Relaxed structures: CuBS2

In CuBS2, one Cu atom in 8 was replaced by Fe, Pt or Au. All runs used one cell of 32 atoms, in which the atoms and the lattice relaxed.

Fe substituting for Cu in CuBS2 (I-42d), 1 in 8, spin-polarized, relaxed in r2SCAN (VASP):
{"group": "I-4", "cell": {"a": 7.055, "c": 18.097}, "sites": [["B", "4e", 0, 0, 0.2503], ["B", "4f", 0, 0.5, 0.5002], ["B", "8g", 0.2491, 0.7508, 0.1255], ["Cu", "2a", 0, 0, 0], ["Cu", "2c", 0, 0.5, 0.25], ["Cu", "2d", 0, 0.5, 0.75], ["Cu", "8g", 0.2491, 0.7505, 0.3756], ["Fe", "2b", 0, 0, 0.5], ["S", "8g", 0.0258, 0.777, 0.1877], ["S", "8g", 0.0267, 0.2766, 0.9375], ["S", "8g", 0.0269, 0.7763, 0.6875], ["S", "8g", 0.0276, 0.2763, 0.4374]]}

Fe substituting for Cu in CuBS2 (I-42d), 1 in 8, spin-polarized, relaxed in PBEsol (VASP):
{"group": "I-4", "cell": {"a": 6.983, "c": 18.069}, "sites": [["B", "4e", 0, 0, 0.2501], ["B", "4f", 0, 0.5, 0.5004], ["B", "8g", 0.2496, 0.2496, 0.8745], ["Cu", "2a", 0, 0, 0], ["Cu", "2c", 0, 0.5, 0.25], ["Cu", "2d", 0, 0.5, 0.75], ["Cu", "8g", 0.2483, 0.7509, 0.3758], ["Fe", "2b", 0, 0, 0.5], ["S", "8g", 0.025, 0.776, 0.1874], ["S", "8g", 0.026, 0.2759, 0.9374], ["S", "8g", 0.0261, 0.7757, 0.6877], ["S", "8g", 0.027, 0.2737, 0.4379]]}

Pt substituting for Cu in CuBS2 (I-42d), 1 in 8, spin-polarized, relaxed in r2SCAN (VASP):
{"group": "I-4", "cell": {"a": 7.121, "c": 17.904}, "sites": [["B", "4e", 0, 0, 0.2505], ["B", "4f", 0, 0.5, 0.5002], ["B", "8g", 0.248, 0.7512, 0.125], ["Cu", "2a", 0, 0, 0], ["Cu", "2c", 0, 0.5, 0.25], ["Cu", "2d", 0, 0.5, 0.75], ["Cu", "8g", 0.2485, 0.2485, 0.6247], ["Pt", "2b", 0, 0, 0.5], ["S", "8g", 0.0262, 0.7777, 0.1877], ["S", "8g", 0.0272, 0.284, 0.4372], ["S", "8g", 0.0274, 0.2767, 0.9374], ["S", "8g", 0.0283, 0.7771, 0.6874]]}

Pt substituting for Cu in CuBS2 (I-42d), 1 in 8, spin-polarized, relaxed in PBEsol (VASP) (doubtful):
{"group": "I-4", "cell": {"a": 7.058, "c": 17.861}, "sites": [["B", "4e", 0, 0, 0.2506], ["B", "4f", 0, 0.5, 0.5004], ["B", "8g", 0.2477, 0.751, 0.1249], ["Cu", "2a", 0, 0, 0], ["Cu", "2c", 0, 0.5, 0.25], ["Cu", "2d", 0, 0.5, 0.75], ["Cu", "8g", 0.2475, 0.2485, 0.6246], ["Pt", "2b", 0, 0, 0.5], ["S", "8g", 0.0248, 0.7771, 0.1877], ["S", "8g", 0.0263, 0.284, 0.4371], ["S", "8g", 0.0267, 0.2758, 0.9374], ["S", "8g", 0.028, 0.7764, 0.6874]]}

Au substituting for Cu in CuBS2 (I-42d), 1 in 8, relaxed in r2SCAN (VASP):
{"group": "I-4", "cell": {"a": 7.123, "c": 18.05}, "sites": [["Au", "2b", 0, 0, 0.5], ["B", "4e", 0, 0, 0.2512], ["B", "4f", 0, 0.5, 0.0012], ["B", "8g", 0.2479, 0.248, 0.874], ["Cu", "2a", 0, 0, 0], ["Cu", "2c", 0, 0.5, 0.25], ["Cu", "2d", 0, 0.5, 0.75], ["Cu", "8g", 0.244, 0.7492, 0.8738], ["S", "8g", 0.0261, 0.2884, 0.4326], ["S", "8g", 0.0268, 0.7794, 0.1889], ["S", "8g", 0.0279, 0.7763, 0.6872], ["S", "8g", 0.0284, 0.2771, 0.9383]]}

Au substituting for Cu in CuBS2 (I-42d), 1 in 8, relaxed in PBEsol (VASP):
{"group": "I-4", "cell": {"a": 7.058, "c": 18.012}, "sites": [["Au", "2b", 0, 0, 0.5], ["B", "4e", 0, 0, 0.2514], ["B", "4f", 0, 0.5, 0.001], ["B", "8g", 0.2478, 0.248, 0.8741], ["Cu", "2a", 0, 0, 0], ["Cu", "2c", 0, 0.5, 0.25], ["Cu", "2d", 0, 0.5, 0.75], ["Cu", "8g", 0.2442, 0.7495, 0.8738], ["S", "8g", 0.0252, 0.288, 0.4325], ["S", "8g", 0.026, 0.7786, 0.1889], ["S", "8g", 0.0271, 0.7754, 0.6871], ["S", "8g", 0.0276, 0.2763, 0.9383]]}
